Relaxed structures from a DFT study of Se on O's site in ZnInGaO4 (R3m)

They can include metastable forms and reference structures, such as a clean host or a free molecule. Learned potentials proposed many of the starting structures, and made any amorphous part.

A periodic cell (Ga25In25O99SeZn25, charge +6), relaxed in r2SCAN:
175
Lattice="-8.2766 -4.7785 8.5883 0 9.557 8.5883 -8.2766 4.7785 -8.5883" pbc="T T T"
Ga -6.617 3.82 -6.064
Ga -9.93 3.855 -6.036
O -8.274 4.777 -5.953
Ga -8.304 6.672 -6.037
O -6.574 3.796 -4.109
O -9.922 3.864 -4.022
O -8.308 6.66 -4.022
In -11.68 4.681 -3.195
In -9.894 7.774 -3.196
In -9.939 1.89 -3.053
In -6.603 1.89 -3.063
In -3.307 1.909 -3.06
In -8.199 4.733 -3.136
In -4.938 4.773 -3.062
In -6.606 7.661 -3.053
In -13.291 1.876 -3.035
In -8.27 10.574 -3.034
O -11.612 2.871 -1.997
O -8.288 2.906 -1.955
O -4.969 2.868 -2
O -6.662 5.724 -1.954
O -8.292 8.621 -1.997
O -10.125 5.841 -1.722
Zn -8.26 2.482 -0.094
Zn -11.625 2.722 -0.059
Zn -4.929 2.845 -0.075
Zn -6.283 5.909 -0.092
Zn -8.162 8.708 -0.06
Zn -13.282 0 0.024
Zn -3.3 0.036 -0.042
Zn -1.682 2.838 -0.041
Se -9.791 5.652 0.009
Zn -6.64 11.503 0.023
O -11.335 4.969 0.378
O -9.971 7.332 0.37
O -13.284 1.945 0.573
O -9.962 1.907 0.555
O -6.566 1.913 0.568
O -3.331 1.922 0.628
O -4.94 4.728 0.568
O -6.629 7.672 0.556
O -8.326 10.532 0.574
O -8.296 3.015 2.316
O -13.182 5.669 2.34
O -6.759 5.676 2.315
O -11.495 8.579 2.343
O -11.599 2.959 2.397
O -9.855 5.693 2.419
O -8.362 8.564 2.395
Ga -11.594 -0.943 2.532
Ga -8.286 -0.948 2.533
Ga -4.992 -0.942 2.527
O -13.251 0.024 2.52
O -9.935 0.044 2.509
O -6.638 0.026 2.511
Ga -13.262 1.922 2.543
Ga -9.946 1.947 2.544
Ga -6.66 1.92 2.502
Ga -3.313 1.912 2.547
Ga -4.993 4.807 2.502
Ga -1.682 4.795 2.529
O -3.343 5.735 2.512
Ga -6.658 7.64 2.545
Ga -3.322 7.649 2.533
O -5.006 8.581 2.511
Ga -8.295 10.523 2.544
Ga -4.981 10.511 2.533
O -6.647 11.463 2.522
O -14.936 2.831 2.617
Ga -14.948 4.731 2.592
Ga -13.184 7.613 2.561
Ga -11.571 10.58 2.593
O -9.919 11.519 2.618
O -3.324 0.015 2.684
O -4.986 2.878 2.704
O -1.676 2.871 2.685
Ga -11.56 4.782 2.742
Ga -9.919 7.62 2.753
Ga -8.258 4.768 2.913
O -11.583 -0.953 4.465
O -8.313 -0.974 4.468
O -5.077 -0.978 4.482
O -13.206 1.935 4.493
O -6.781 1.899 4.455
O -9.921 1.988 4.473
O -14.859 4.82 4.498
O -5.036 4.921 4.456
O -1.69 4.886 4.485
O -13.175 7.607 4.466
O -6.684 7.596 4.473
O -3.313 7.684 4.468
O -11.604 10.456 4.499
O -8.279 10.466 4.494
O -4.966 10.506 4.466
O -3.324 1.918 4.61
O -11.542 4.823 4.591
O -9.947 7.585 4.599
O -8.295 4.789 4.715
In -5.107 2.948 5.193
In -8.3 -2.885 5.542
In -9.951 -0.007 5.525
In -6.699 -0.032 5.547
In -3.322 5.816 5.549
In -4.97 8.62 5.525
In -1.652 8.628 5.542
In -11.59 2.858 5.632
In -14.899 8.601 5.56
In -8.27 8.607 5.638
In -8.314 2.839 5.736
In -13.25 5.749 5.662
In -6.616 5.78 5.737
In -11.605 8.6 5.667
In -9.949 5.743 5.835
O -9.947 -1.915 6.604
O -6.651 -1.926 6.615
O -11.589 0.939 6.624
O -13.264 3.811 6.645
O -6.536 3.772 6.614
O -14.91 6.714 6.64
O -1.658 6.722 6.615
O -13.271 9.557 6.641
O -9.933 9.582 6.648
O -6.607 9.567 6.624
O -3.316 9.571 6.603
O -8.298 0.909 6.652
O -4.969 0.908 6.675
O -9.961 3.79 6.725
O -3.266 3.849 6.675
O -11.628 6.711 6.717
O -8.264 6.729 6.727
O -4.937 6.731 6.652
Zn -3.679 2.126 7.409
Zn -6.71 -2.01 8.56
Zn -11.535 0.947 8.584
Zn -8.363 0.922 8.618
Zn -6.609 3.819 8.597
Zn -13.199 3.87 8.613
Zn -4.978 6.776 8.618
Zn -1.614 6.817 8.561
Zn -9.953 9.496 8.615
Zn -6.587 9.514 8.585
Zn -5.272 0.853 8.728
Zn -9.93 3.806 8.701
Zn -3.336 4.129 8.736
Zn -11.611 6.702 8.691
Zn -8.263 6.697 8.703
O -4.843 2.802 9.027
O -8.233 2.828 9.139
O -6.567 5.718 9.141
O -8.346 -2.889 9.203
O -9.964 -0.063 9.184
O -6.767 -0.13 9.216
O -11.613 2.837 9.159
O -13.286 5.745 9.165
O -9.938 5.736 9.151
O -3.269 5.921 9.217
O -14.939 8.625 9.169
O -11.619 8.631 9.164
O -8.264 8.638 9.159
O -4.926 8.656 9.183
O -1.671 8.672 9.203
O -6.535 3.773 11.012
O -8.291 0.947 11.125
Ga -8.252 2.859 11.118
O -9.918 3.806 11.055
Ga -9.933 5.734 11.117
Ga -6.603 5.718 11.118
O -11.597 6.695 11.081
O -8.257 6.686 11.055
O -4.965 6.705 11.126
O -8.25 2.899 13.049
O -9.934 5.734 13.044
O -6.637 5.696 13.05
O -8.282 4.781 15.202
Zn -8.292 4.787 17.147

A periodic cell (Ga25In25O99SeZn25, charge +5, atomic moments summing to 0.8 μB), relaxed in r2SCAN:
175
Lattice="-8.2766 -4.7785 8.5883 0 9.557 8.5883 -8.2766 4.7785 -8.5883" pbc="T T T"
Ga -9.894 3.825 -6.064
Ga -6.624 3.829 -6.065
Ga -8.27 6.71 -6.081
O -8.259 4.795 -5.996
O -9.887 3.835 -4.06
O -6.642 3.852 -4.063
O -8.272 6.772 -4.126
In -6.481 1.903 -3.254
In -10.016 1.922 -3.165
In -8.271 4.892 -3.161
In -11.597 4.805 -3.065
In -9.94 7.693 -3.065
In -6.61 7.689 -3.059
In -8.272 10.53 -3.062
In -13.272 1.9 -3.03
In -3.253 1.906 -3.028
In -4.938 4.796 -3.048
O -11.579 2.871 -2.001
O -4.974 2.851 -2.025
O -9.909 5.748 -1.981
O -6.648 5.736 -1.963
O -8.275 8.619 -1.994
O -8.324 2.952 -1.745
Zn -8.122 0.937 -0.871
Zn -11.751 2.937 -0.07
Se -8.561 3.447 -0.054
Zn -10.222 5.927 -0.098
Zn -6.279 5.949 -0.097
Zn -8.273 8.655 -0.055
Zn -4.991 2.811 -0.05
Zn -1.662 2.844 0.022
Zn -9.897 11.467 -0.043
O -9.702 2.192 0.317
O -6.715 1.802 0.47
O -4.963 4.728 0.538
O -13.25 1.888 0.559
O -3.341 1.882 0.554
O -11.628 4.795 0.551
O -9.902 7.691 0.567
O -6.64 7.699 0.565
O -8.255 10.525 0.602
O -9.931 0.114 2.301
O -6.735 5.677 2.33
O -6.551 -0.018 2.435
O -11.52 2.838 2.404
O -8.312 2.998 2.401
O -9.82 5.681 2.353
Ga -8.254 -0.913 2.542
Ga -13.236 1.909 2.533
Ga -6.643 1.906 2.515
Ga -3.313 1.907 2.522
O -5.011 2.84 2.454
O -14.877 2.863 2.51
O -1.664 2.859 2.495
Ga -14.887 4.778 2.53
Ga -11.565 4.772 2.536
Ga -4.991 4.754 2.522
Ga -1.658 4.775 2.525
O -13.21 5.72 2.53
O -3.343 5.71 2.491
Ga -13.234 7.636 2.532
Ga -9.913 7.64 2.53
Ga -6.624 7.64 2.528
Ga -3.313 7.632 2.53
O -11.559 8.568 2.545
O -4.977 8.579 2.507
Ga -11.559 10.473 2.527
Ga -8.264 10.529 2.533
Ga -4.948 10.49 2.519
Ga -11.615 -0.951 2.567
Ga -4.871 -1.002 2.592
O -13.259 0.004 2.57
O -3.253 -0.001 2.591
O -8.269 8.617 2.632
O -9.919 11.466 2.635
Ga -9.91 1.956 2.715
O -6.601 11.469 2.666
Ga -8.269 4.816 2.906
O -4.968 -0.963 4.502
O -11.529 -0.927 4.48
O -8.303 -0.901 4.453
O -13.205 1.943 4.487
O -6.704 1.93 4.452
O -3.326 1.94 4.473
O -14.889 4.793 4.468
O -11.504 4.777 4.474
O -5.037 4.798 4.459
O -1.658 4.797 4.46
O -13.255 7.64 4.473
O -9.943 7.592 4.505
O -6.574 7.579 4.484
O -3.287 7.633 4.467
O -11.599 10.447 4.505
O -4.868 10.439 4.469
O -9.887 1.93 4.569
O -8.265 10.564 4.568
O -8.269 4.783 4.708
In -8.247 8.548 5.422
In -4.982 2.875 5.525
In -13.242 5.736 5.515
In -3.3 5.734 5.519
In -14.908 8.601 5.536
In -11.62 8.568 5.523
In -1.632 8.599 5.537
In -8.269 -2.858 5.557
In -6.626 0.006 5.558
In -11.584 2.883 5.622
In -4.911 8.571 5.55
In -9.92 -0.005 5.651
In -9.948 5.739 5.73
In -6.581 5.739 5.721
In -8.259 2.845 5.755
O -9.915 -1.923 6.636
O -6.625 -1.903 6.612
O -11.601 0.955 6.641
O -4.968 0.971 6.595
O -13.243 3.849 6.621
O -3.322 3.834 6.594
O -14.89 6.693 6.594
O -11.611 6.726 6.647
O -4.919 6.711 6.648
O -1.647 6.689 6.6
O -13.226 9.549 6.607
O -3.29 9.551 6.61
O -8.256 0.92 6.675
O -9.951 3.816 6.701
O -6.573 3.807 6.684
O -8.262 6.759 6.664
O -6.651 9.622 6.656
O -9.743 9.688 6.737
Zn -14.909 6.695 8.534
Zn -6.652 -1.911 8.582
Zn -11.541 0.939 8.613
Zn -5.04 0.992 8.562
Zn -3.32 3.85 8.551
Zn -13.218 3.867 8.586
Zn -11.634 6.631 8.613
Zn -4.878 6.608 8.609
Zn -8.246 6.676 8.634
Zn -10.071 9.226 8.648
Zn -13.325 9.554 8.556
Zn -3.181 9.553 8.56
Zn -8.271 0.943 8.651
Zn -9.938 3.817 8.673
Zn -6.602 3.818 8.659
Zn -6.312 9.351 8.752
O -8.276 -2.892 9.148
O -9.935 5.768 9.142
O -8.218 8.692 9.083
O -9.926 -0.024 9.152
O -6.607 -0.016 9.158
O -11.617 2.851 9.151
O -8.266 2.865 9.15
O -4.924 2.866 9.161
O -13.29 5.743 9.173
O -3.226 5.709 9.175
O -6.577 5.757 9.152
O -4.734 8.491 9.212
O -14.919 8.571 9.175
O -11.719 8.554 9.184
O -1.59 8.57 9.176
O -8.265 6.747 11.027
O -8.272 0.951 11.084
Ga -8.273 2.867 11.118
O -9.937 3.833 11.062
O -6.608 3.829 11.075
Ga -9.922 5.748 11.122
Ga -6.608 5.741 11.125
O -11.584 6.698 11.104
O -4.924 6.651 11.144
O -8.273 2.876 13.049
O -9.896 5.745 13.056
O -6.639 5.745 13.061
O -8.265 4.781 15.194
Zn -8.259 4.776 17.141

A periodic cell (Ga9In9O35SeZn9, charge +4), relaxed in r2SCAN:
63
Lattice="-4.966 -8.6013 0 4.966 -8.6013 0 -1.6553 -4.7785 8.5883" pbc="T T T"
Zn -4.926 -8.655 0.017
Zn 1.579 -8.663 0.042
Zn 3.329 -5.865 0.031
Zn 0.045 -5.774 0.002
Zn -1.472 -2.792 0.009
Zn 1.483 -2.892 0.064
Zn -1.742 -8.22 0.16
O -1.238 -12.356 0.392
O -3.205 -9.579 0.518
O -0.196 -9.401 0.53
O 0.015 -15.386 0.598
O 3.309 -9.559 0.553
O 1.658 -6.713 0.594
O -0.009 -3.906 0.615
O -1.696 -6.413 0.651
O -3.185 -11.556 2.316
O 3.235 -11.581 2.339
O 0.157 -11.533 2.424
O 0.039 -17.282 2.536
Ga 0.03 -15.34 2.546
O -1.61 -14.306 2.472
O 1.628 -14.24 2.499
Ga -3.247 -9.597 2.521
Ga -0.022 -9.55 2.482
Ga 3.312 -9.613 2.513
O 1.657 -8.649 2.513
O -1.669 -8.525 2.518
Ga 1.696 -6.728 2.542
Ga -1.532 -12.426 2.598
Ga -1.667 -6.627 2.626
Ga 0.042 -3.881 2.57
O 0.043 -5.783 2.686
Ga 1.7 -12.44 2.939
O -3.218 -9.671 4.446
O -1.625 -18.273 4.466
O -3.169 -15.377 4.523
O 0.054 -15.37 4.506
O -4.913 -12.39 4.479
O -1.575 -12.391 4.495
O -0.022 -9.64 4.456
O -1.683 -6.732 4.571
O 1.7 -12.468 4.738
In 0.087 -17.329 5.393
In -1.553 -14.306 5.416
In 1.66 -8.738 5.426
In 0.038 -5.758 5.449
In -3.248 -11.521 5.59
In -1.615 -8.659 5.552
In 0.029 -11.49 5.723
In 3.377 -11.518 5.72
In 1.686 -14.414 5.759
O -4.877 -10.554 6.619
O -3.248 -13.518 6.665
O -0.026 -13.464 6.662
O -1.635 -10.524 6.652
O 1.697 -10.506 6.677
O -3.328 -7.785 6.688
O 0.231 -7.623 6.713
O -1.551 -4.86 6.658
O -1.593 -16.451 6.796
Zn -3.06 -15.196 7.816
Se -1.147 -16.851 8.53
Zn -0.098 -19.136 8.574

A periodic cell (Ga9In9O35SeZn9, charge +4), relaxed in r2SCAN:
63
Lattice="-4.966 -8.6013 0 4.966 -8.6013 0 -1.6553 -4.7785 8.5883" pbc="T T T"
Zn 1.645 -8.557 0.048
Zn 3.306 -5.783 0.043
Zn -0.714 -11.021 0.115
Zn -1.027 -2.5 0.17
O -3.288 -9.6 0.549
O 0.057 -15.244 0.583
O -1.733 -12.479 0.577
O 3.413 -9.365 0.575
O -0.104 -9.343 0.56
O 1.639 -6.66 0.596
O -1.699 -6.602 0.586
O 0.067 -3.924 0.609
O 0.08 -11.491 2.297
O 3.231 -11.501 2.306
Ga 0.034 -15.248 2.537
O 1.657 -14.186 2.451
O -3.309 -11.497 2.541
Ga -3.265 -9.588 2.495
Ga -0.003 -9.527 2.528
Ga 3.288 -9.538 2.513
O 1.648 -8.609 2.472
O -1.638 -14.351 2.556
Ga -1.646 -12.445 2.567
O -1.658 -8.567 2.565
Ga -1.692 -6.665 2.56
Ga 1.669 -6.707 2.553
Ga 0.008 -3.881 2.582
O 0.031 -17.204 2.664
O -0.004 -5.796 2.676
Ga 1.647 -12.366 2.832
O 0.03 -9.677 4.441
O 3.219 -9.657 4.44
O 0.051 -15.297 4.529
O -5.024 -12.43 4.482
O -1.57 -12.403 4.48
O -3.204 -9.616 4.455
O -3.206 -15.399 4.56
O 1.649 -12.405 4.648
O -1.788 -6.745 4.568
In 0.004 -17.343 5.099
In -1.582 -8.688 5.447
In -1.626 -14.3 5.508
In -3.297 -11.52 5.518
In 1.617 -8.701 5.514
In -0.002 -5.777 5.498
In 1.641 -14.328 5.656
In -0.006 -11.484 5.717
In 3.328 -11.506 5.681
O -4.933 -10.502 6.506
O -3.307 -13.429 6.575
O -1.682 -10.501 6.616
O -0.01 -7.699 6.58
O -1.63 -4.854 6.646
O -0.021 -13.439 6.674
O 1.678 -10.494 6.674
O -1.389 -16.356 6.829
O 1.337 -16.365 6.9
Se -0.056 -16.582 8.034
Zn -3.413 -13.208 8.519
Zn -4.961 -10.527 8.481
Zn -0.028 -7.705 8.538
Zn -6.492 -13.263 8.568
Zn -1.662 -10.575 8.562

A periodic cell (Ga9In9O35SeZn9, charge +6), relaxed in r2SCAN:
63
Lattice="-4.966 -8.6013 0 4.966 -8.6013 0 -1.6553 -4.7785 8.5883" pbc="T T T"
Zn 1.479 -8.546 0.018
Zn 3.235 -5.795 0.028
Se 3.079 -11.637 0.084
Zn -3.297 -5.98 0.068
Zn 0.032 -17.037 0.211
Zn -3.096 -11.596 0.168
O 3.357 -9.963 0.333
O -0.322 -3.743 0.42
O -3.369 -9.645 0.502
O -0.052 -15.215 0.639
O -1.565 -12.546 0.639
O -0.11 -9.555 0.57
O -1.633 -6.786 0.606
O 1.568 -6.65 0.586
O 0.126 -11.559 2.323
O 1.725 -8.675 2.29
O -0.095 -17.265 2.363
O 1.664 -14.244 2.376
O -3.381 -11.569 2.372
O 3.201 -11.53 2.376
Ga -3.364 -9.625 2.532
Ga 0.02 -9.615 2.501
Ga 1.644 -6.728 2.528
Ga -0.027 -15.288 2.595
O -1.678 -14.388 2.638
Ga -1.612 -12.491 2.593
Ga -1.673 -6.727 2.552
O -0.035 -5.707 2.614
Ga 3.271 -9.604 2.726
O -1.699 -8.665 2.656
Ga -0.058 -3.834 2.692
Ga 1.63 -12.452 2.891
O 0.118 -9.65 4.422
O 0.069 -15.375 4.517
O -1.629 -12.385 4.486
O -3.426 -9.605 4.478
O 1.643 -6.834 4.47
O -1.755 -6.699 4.55
O -1.676 -18.25 4.571
O -5.064 -12.337 4.57
O 1.69 -12.414 4.698
In -1.61 -8.735 5.232
In 0.043 -5.735 5.331
In -1.675 -14.361 5.506
In -0.05 -17.263 5.57
In 1.565 -14.314 5.6
In -3.319 -11.483 5.612
In 1.649 -8.649 5.631
In -0.031 -11.48 5.687
In 3.311 -11.466 5.807
O -3.359 -13.432 6.54
O -1.692 -10.446 6.579
O -1.62 -16.267 6.651
O -0.061 -13.431 6.672
O 1.618 -10.511 6.693
O -0.088 -7.71 6.669
O -4.941 -10.467 6.766
O -1.687 -4.883 6.764
O -3.256 -7.688 6.899
Zn -1.464 -6.665 7.487
Zn -1.87 -16.143 8.54
Zn -3.375 -13.423 8.487
Zn -1.72 -10.608 8.501

A periodic cell (Ga25In25O99SeZn25, charge +6), relaxed in r2SCAN:
175
Lattice="-8.2766 -4.7785 8.5883 0 9.557 8.5883 -8.2766 4.7785 -8.5883" pbc="T T T"
Ga -9.935 3.827 -6.076
Ga -6.626 3.852 -6.068
Ga -8.257 6.679 -6.064
O -8.277 4.784 -5.992
O -9.986 3.799 -4.127
O -6.643 3.857 -4.059
O -8.262 6.659 -4.056
In -8.356 4.737 -3.15
In -4.89 4.683 -3.224
In -6.667 7.77 -3.237
In -13.25 1.915 -3.076
In -9.956 1.897 -3.08
In -6.62 1.894 -3.079
In -11.619 4.777 -3.081
In -9.952 7.666 -3.086
In -8.285 10.578 -3.054
In -3.269 1.885 -3.048
O -11.591 2.872 -2.016
O -8.273 2.903 -1.981
O -4.95 2.883 -2.023
O -9.907 5.73 -1.984
O -8.259 8.62 -2.036
O -6.549 5.772 -1.777
Zn -4.708 6.849 -1.132
Zn -13.258 0.037 -0.059
Zn -8.294 2.468 -0.124
Zn -4.939 2.754 -0.079
Zn -11.627 2.852 -0.089
Zn -10.284 5.926 -0.126
Zn -8.389 8.707 -0.106
Zn -3.279 0.014 0.018
Se -6.83 5.623 -0.031
O -5.27 4.968 0.302
O -6.595 7.302 0.276
O -6.597 1.922 0.545
O -9.918 7.675 0.536
O -13.238 1.93 0.601
O -9.989 1.925 0.557
O -3.285 1.958 0.559
O -11.606 4.733 0.554
O -8.235 10.525 0.555
O -8.262 3.022 2.326
O -9.793 5.681 2.316
O -3.377 5.68 2.311
O -5.052 8.58 2.304
O -4.962 2.984 2.38
O -6.691 5.709 2.41
O -8.179 8.556 2.378
Ga -11.558 -0.929 2.518
Ga -8.265 -0.933 2.527
Ga -4.961 -0.931 2.525
O -9.916 0.041 2.509
O -3.302 0.035 2.503
O -6.616 0.062 2.5
Ga -13.242 1.916 2.521
Ga -9.9 1.934 2.498
Ga -3.301 1.935 2.528
Ga -6.61 1.966 2.532
Ga -14.862 4.801 2.519
Ga -11.551 4.801 2.496
O -13.199 5.737 2.508
Ga -9.884 7.639 2.525
Ga -3.367 7.619 2.544
Ga -13.222 7.652 2.527
O -11.537 8.584 2.497
Ga -11.57 10.514 2.524
Ga -8.258 10.517 2.525
O -9.903 11.468 2.501
O -1.626 2.843 2.603
Ga -1.609 4.742 2.576
Ga -4.982 10.58 2.571
O -6.636 11.513 2.596
O -13.234 0.018 2.662
O -14.88 2.876 2.679
O -11.576 2.877 2.68
Ga -4.992 4.801 2.74
Ga -6.621 7.629 2.745
Ga -8.288 4.78 2.905
O -11.48 -0.968 4.474
O -8.242 -0.963 4.457
O -4.977 -0.947 4.454
O -9.79 1.912 4.456
O -3.362 1.945 4.475
O -6.63 1.996 4.466
O -1.703 4.833 4.481
O -14.861 4.894 4.473
O -11.516 4.908 4.453
O -9.868 7.603 4.458
O -3.376 7.62 4.452
O -13.238 7.69 4.458
O -11.592 10.51 4.453
O -8.282 10.467 4.475
O -4.952 10.46 4.479
O -13.246 1.912 4.59
O -5.009 4.838 4.586
O -6.6 7.591 4.589
O -8.246 4.805 4.708
In -11.467 2.94 5.242
In -8.259 -2.873 5.526
In -9.858 -0.021 5.527
In -6.605 0.004 5.509
In -13.227 5.815 5.53
In -14.901 8.634 5.528
In -11.583 8.623 5.507
In -4.968 2.869 5.629
In -8.285 8.613 5.624
In -1.657 8.609 5.552
In -8.243 2.851 5.723
In -9.936 5.785 5.723
In -3.302 5.759 5.656
In -4.949 8.612 5.658
In -6.601 5.754 5.84
O -9.913 -1.911 6.597
O -6.613 -1.903 6.589
O -8.26 0.92 6.641
O -4.966 0.943 6.619
O -13.266 3.814 6.649
O -10.005 3.79 6.617
O -3.287 3.816 6.631
O -14.892 6.72 6.594
O -11.618 6.734 6.64
O -1.638 6.72 6.631
O -13.239 9.576 6.589
O -9.951 9.574 6.616
O -6.626 9.591 6.634
O -3.283 9.569 6.632
O -11.614 0.952 6.658
O -6.593 3.796 6.72
O -8.292 6.743 6.72
O -4.919 6.727 6.712
Zn -9.865 -2 8.541
Zn -6.608 -1.925 8.527
Zn -14.947 6.802 8.538
Zn -8.18 0.929 8.604
Zn -5.009 0.949 8.577
Zn -9.924 3.838 8.597
Zn -3.353 3.875 8.6
Zn -1.644 6.728 8.603
Zn -11.566 6.799 8.602
Zn -9.967 9.531 8.575
Zn -6.6 9.511 8.604
Zn -11.222 0.909 8.673
Zn -6.619 3.815 8.696
Zn -13.113 4.172 8.672
Zn -8.292 6.717 8.696
Zn -4.946 6.713 8.687
O -11.692 2.813 9.005
O -8.313 2.832 9.134
O -9.987 5.735 9.136
O -6.62 5.747 9.143
O -8.219 -2.875 9.181
O -9.781 -0.122 9.202
O -6.585 -0.055 9.177
O -4.939 2.842 9.153
O -3.275 5.748 9.154
O -13.275 5.94 9.199
O -4.939 8.641 9.155
O -1.623 8.629 9.155
O -14.886 8.664 9.174
O -11.625 8.672 9.173
O -8.289 8.656 9.153
O -10.014 3.782 10.992
O -6.627 3.811 11.044
O -8.296 6.7 11.044
O -8.258 0.95 11.115
Ga -8.295 2.864 11.111
Ga -9.951 5.73 11.113
Ga -6.621 5.741 11.111
O -11.59 6.718 11.12
O -4.955 6.703 11.065
O -8.304 2.908 13.04
O -9.921 5.704 13.043
O -6.624 5.741 13.033
O -8.273 4.792 15.191
Zn -8.267 4.794 17.138

A periodic cell (Ga9In9O35SeZn9, charge +6), relaxed in HSE06:
63
Lattice="-4.966 -8.6013 0 4.966 -8.6013 0 -1.6553 -4.7785 8.5883" pbc="T T T"
Zn 0.078 -5.771 0.021
Zn -1.573 -14.425 0.064
Zn 1.779 -8.617 0.064
Zn -0.048 -17.167 0.189
Zn -3.189 -11.638 0.196
Zn -1.437 -8.609 0.204
O -1.288 -12.282 0.324
O 0.072 -9.933 0.32
O 0.07 -15.305 0.631
O -3.258 -9.578 0.586
O 3.364 -9.596 0.633
O -1.55 -6.716 0.612
O 1.715 -6.717 0.604
O 0.086 -3.889 0.611
O -1.581 -14.268 2.447
O 1.708 -14.235 2.389
O 3.258 -11.552 2.386
O -3.121 -11.543 2.373
O -1.487 -8.713 2.371
O 0.136 -11.537 2.493
O 1.642 -8.685 2.451
Ga -1.647 -6.737 2.508
Ga 1.766 -6.744 2.512
Ga 0.056 -3.794 2.508
O 0.08 -17.238 2.571
Ga 0.067 -15.281 2.603
Ga -3.21 -9.606 2.594
Ga 3.344 -9.606 2.603
O 0.062 -5.762 2.65
Ga -1.528 -12.438 2.806
Ga 0.084 -9.645 2.808
Ga 1.733 -12.459 2.926
O -4.901 -12.287 4.432
O -1.737 -6.803 4.432
O -1.633 -18.175 4.539
O -3.16 -15.367 4.494
O 0.032 -15.289 4.54
O -3.182 -9.622 4.492
O -1.572 -12.411 4.642
O 0.036 -9.62 4.644
O 1.731 -12.458 4.739
In 0.003 -5.729 4.807
In 0.115 -17.259 5.413
In -1.597 -14.31 5.615
In 1.67 -8.649 5.613
In 1.695 -14.389 5.708
In -3.248 -11.473 5.669
In 3.385 -11.461 5.708
In -1.615 -8.637 5.672
In 0.058 -11.492 5.816
O -1.5 -4.856 6.649
O -3.257 -13.407 6.71
O 0.035 -13.447 6.721
O -4.902 -10.465 6.675
O -1.627 -10.518 6.694
O 1.739 -10.492 6.721
O -3.313 -7.708 6.679
O 0.057 -7.651 6.703
O -1.603 -16.271 6.779
Zn -4.849 -14.385 7.253
Se -1.452 -16.355 8.504
Zn -4.883 -10.829 8.556
Zn -2.988 -7.548 8.561

A periodic cell (Ga9In9O35SeZn9, charge +5, net moment 1 μB), relaxed in HSE06:
63
Lattice="-4.966 -8.6013 0 4.966 -8.6013 0 -1.6553 -4.7785 8.5883" pbc="T T T"
Se 1.355 -13.779 0.038
Zn 1.646 -8.526 0.026
Zn -1.418 -2.725 0.01
Zn -1.454 -8.73 0.22
Zn 4.902 -8.684 0.16
O 0.209 -15.012 0.344
O -3.272 -9.515 0.541
O -1.793 -6.748 0.489
O -1.748 -12.332 0.565
O 0.129 -9.623 0.622
O 3.263 -9.52 0.601
O 1.535 -6.637 0.563
O 0.039 -3.825 0.577
O -1.619 -14.344 2.331
O -0.004 -17.054 2.35
O 1.596 -14.177 2.377
O 0.107 -11.529 2.366
O 3.194 -11.493 2.359
Ga -1.626 -12.414 2.489
Ga -3.307 -9.493 2.522
O -1.621 -8.574 2.494
Ga -1.708 -6.656 2.532
Ga 1.626 -6.648 2.513
Ga -0.03 -3.795 2.521
Ga 0.055 -9.576 2.595
Ga 3.278 -9.506 2.557
O 1.657 -8.552 2.579
O -0.073 -5.702 2.589
Ga -0.011 -15.198 2.702
O -3.314 -11.422 2.659
Ga 1.647 -12.377 2.899
O -1.524 -12.46 4.414
O -1.592 -18.141 4.483
O -3.259 -15.196 4.46
O 0.028 -15.192 4.549
O -5.055 -12.286 4.515
O -0.02 -9.594 4.493
O -3.398 -9.434 4.472
O -1.8 -6.61 4.497
O 1.65 -12.423 4.705
In -3.194 -11.438 5.155
In -0.027 -5.716 5.363
In -0.018 -17.082 5.524
In -1.685 -8.562 5.536
In 1.622 -8.537 5.487
In -1.663 -14.274 5.603
In 3.228 -11.359 5.589
In 1.644 -14.305 5.744
In -0.044 -11.411 5.702
O -1.792 -10.489 6.533
O -0.042 -7.565 6.512
O -1.674 -16.213 6.596
O -3.371 -13.25 6.584
O 1.63 -10.4 6.64
O -0.03 -13.339 6.67
O -3.361 -7.63 6.704
O -1.465 -4.595 6.77
O -5.074 -10.361 6.904
Zn -4.749 -12.333 7.564
Zn -1.867 -16.157 8.509
Zn -1.78 -10.509 8.506
Zn -0.038 -7.594 8.467
Zn 1.444 -10.387 8.584

A periodic cell (Ga9In9O35SeZn9, charge +4), relaxed in HSE06:
63
Lattice="-4.966 -8.6013 0 4.966 -8.6013 0 -1.6553 -4.7785 8.5883" pbc="T T T"
Zn 1.632 -8.555 0.034
Zn 3.152 -5.626 0.012
Zn -1.431 -2.752 -0.001
Zn -1.43 -8.851 0.149
Zn 4.932 -8.685 0.134
O 0.254 -14.93 0.331
O -1.629 -6.917 0.534
O -1.773 -12.337 0.582
O 0.15 -9.728 0.612
O -3.266 -9.545 0.555
O 3.283 -9.529 0.585
O 1.573 -6.653 0.557
O 0.03 -3.838 0.577
O 0.001 -17.043 2.33
O -1.613 -14.346 2.353
O 1.643 -14.208 2.445
O 0.1 -11.56 2.44
O 3.186 -11.494 2.354
Ga -1.637 -12.418 2.496
Ga -3.306 -9.506 2.517
Ga 3.272 -9.506 2.535
Ga -1.685 -6.694 2.494
Ga 1.621 -6.647 2.509
Ga -0.043 -3.804 2.523
Ga 0.047 -9.613 2.589
O -1.618 -8.631 2.565
O 1.638 -8.559 2.553
O -0.067 -5.703 2.567
Ga 0.027 -15.179 2.661
O -3.33 -11.433 2.667
Ga 1.664 -12.41 2.913
O -1.558 -12.443 4.432
O -1.617 -18.134 4.45
O -3.3 -15.172 4.454
O 0.022 -15.168 4.527
O -5.076 -12.279 4.51
O -0.011 -9.598 4.503
O -3.423 -9.432 4.468
O -1.778 -6.61 4.505
O 1.654 -12.407 4.725
In -3.23 -11.425 5.175
In -0.046 -5.682 5.433
In -0.049 -17.053 5.481
In -1.694 -8.555 5.512
In 1.603 -8.522 5.473
In -1.683 -14.255 5.577
In 3.232 -11.342 5.617
In 1.644 -14.297 5.733
In -0.049 -11.403 5.713
O -1.721 -16.166 6.531
O -1.804 -10.476 6.536
O -0.058 -7.567 6.524
O -3.426 -13.212 6.608
O 1.62 -10.381 6.646
O -0.047 -13.336 6.67
O -3.384 -7.619 6.69
O -0.145 -18.885 6.827
O -1.471 -4.572 6.782
Zn -4.665 -12.138 7.728
Se -0.348 -18.333 8.544
Zn -1.811 -16.291 8.477
Zn -1.778 -10.537 8.524
Zn -0.047 -7.619 8.475
